Computed properties of CrRh2In (I4/mmm)

This crystal was built from CrRh2Sn (I4/mmm) by replacing Sn by In.

Method
VASP relaxed the cell in PBEsol, with PBE PAW potentials (Cr_pv, Rh_pv, In_d), a 500 eV cutoff, Gaussian smearing of 0.1 eV.

Computing times, on virtual CPUs of a shared Intel Xeon server
Method | k-points | One run
PBEsol (VASP) | 9×9×5 | not given
MS0 (VASP) | 9×9×5 | not given
rSCAN (GPAW) | 9×9×5 | 4.5 min on 8 CPUs
HSE06 (VASP) | 5×5×3 | not given
PBEsol+DMFT (w2dynamics) | 16×16×16 | not given
One run is the wall time to compute the 8-atom cell from scratch, at fixed geometry with those k-points, plus any analysis of its bands, orbitals and charges, which differs between methods. DMFT's k-points and times are for primitive cells, which can have fewer atoms, and one run covers its bands and all the iterations of its loop.

The anisotropy is the energy with the spins across an axis, as a mean over such directions, less that with them along it. Here that axis is the magnetic structure's main axis of symmetry. It is the spin-orbit part alone, with no dipolar or shape energy, for a perfectly ordered crystal at 0 K, from the magnetic force theorem on a finer k-mesh than the one listed (in the first method, 16×16×9). In tests on 17 metals, PBEsol gave the measured sign for 16, but came within a factor of two for only 10. Bulk CrRh2In was computed with one antiparallel order, which can lower its symmetry. At its relaxed geometry under PBEsol, the parallel order ends within 15 meV per magnetic atom, so the true order is left open.

Structure
data_CrRh2In
_symmetry_space_group_name_H-M 'I4/mmm'
_symmetry_Int_Tables_number 139
_cell_length_a 4.059
_cell_length_b 4.059
_cell_length_c 7.129
_cell_angle_alpha 90
_cell_angle_beta 90
_cell_angle_gamma 90
loop_
_atom_site_label
_atom_site_fract_x
_atom_site_fract_y
_atom_site_fract_z
Cr1 0 0 0
Rh1 0 0.5 0.25
In1 0 0 0.5

Properties
Method | Formation energy (eV/atom) | Volume per atom (Å³) | Magnetocrystalline anisotropy (positive for an easy axis), in meV/atom | Magnetocrystalline anisotropy per volume (positive for an easy axis), in MJ/m³
PBEsol | −0.152 | 14.68 | −0.185 | −2.02

It has no band gap in PBEsol, and the states at the Fermi level are mainly Cr d and Rh d. The machine-learned potential MACE-MPA-0 has no result, as it relaxes the crystal to another structure. Dynamical mean-field theory (PBEsol+DMFT in w2dynamics; U = 4.5 eV and J = 0.7 eV on Cr d; U = 4.5 eV and J = 0.67 eV on Rh d) describes the paramagnet at 600 K. Such results depend on U and J. The paramagnet is a bad metal, in which d electrons of Cr scatter too strongly to form quasiparticles, so it has no mass enhancement. It has unscreened d moments of up to 3.2 μB.